Monoclinic Y5ScNi2Zn4 from first principles

Y5ScNi2Zn4 was built from Sc3NiZn2 (Cmmm) by replacing 83.3% of the Sc by Y in an ordered pattern.

The DFT code relaxed the cell in r2SCAN, with the DFT code's soft PAW datasets, plane waves to 500 eV, Gaussian smearing of 0.1 eV. A copy was also relaxed with the hybrid HSE06, PBEsol and the machine-learned potential MACE-MPA-0.

Computing times, on virtual CPUs of a shared AMD EPYC server
Method | k-points | One run
r2SCAN | 6×6×5 | 2 min on 1 CPU
PBEsol | 6×6×5 | 78 s on 1 CPU
HSE06 | 6×6×5 | 2.3 min on 8 CPUs
MACE-MPA-0 | n/a | under 1 s on 1 CPU
One run is the wall time to compute the 12-atom cell from scratch, at fixed geometry with those k-points, plus any analysis of its bands, orbitals and charges, which differs between methods.

The properties listed below are for a state with no moment on Ni. HSE06 tends to make a metal's bands too wide and its moments too large, so a GGA is often nearer to measurement. The density of states is a broadened average over interpolated bands, and can be 20% or more from the value at the Fermi level itself. The k-mesh alone can make changes of about 3% in the density of states, so its trend here is hardly resolved.

data_Y5ScNi2Zn4
_symmetry_space_group_name_H-M 'C2/m'
_symmetry_Int_Tables_number 12
_cell_length_a 9.918
_cell_length_b 6.932
_cell_length_c 7.642
_cell_angle_alpha 90
_cell_angle_beta 108.89
_cell_angle_gamma 90
loop_
_atom_site_label
_atom_site_fract_x
_atom_site_fract_y
_atom_site_fract_z
Y1 0 0 0
Sc1 0 0.5 0
Y2 0.1722 0 0.6825
Y3 0.3285 0 0.3082
Ni1 0.25 0.25 0
Zn1 0.0847 0.2601 0.3406

Property | r2SCAN | HSE06 | PBEsol | MACE-MPA-0
Formation energy (eV/atom) | −0.372 | −0.376 | −0.354 | −0.359
Volume per atom (Å³) | 20.71 | 21.04 | 20.03 | 21.00
Bulk modulus (GPa) | 74 | n/a | 77 | 65
Density of states within 0.4 eV of E_F (states/eV per atom) | 0.64 | 0.53 | 0.71 | n/a
Shear modulus (GPa) | 38 | n/a | 37 | 32
Debye temperature from elasticity (K) | 310 | n/a | 305 | 284

It has no band gap in r2SCAN. It has none in HSE06 either.

At 0 K, PBEsol finds it unstable, with imaginary vibration at the zone centre (down to 63i cm⁻¹).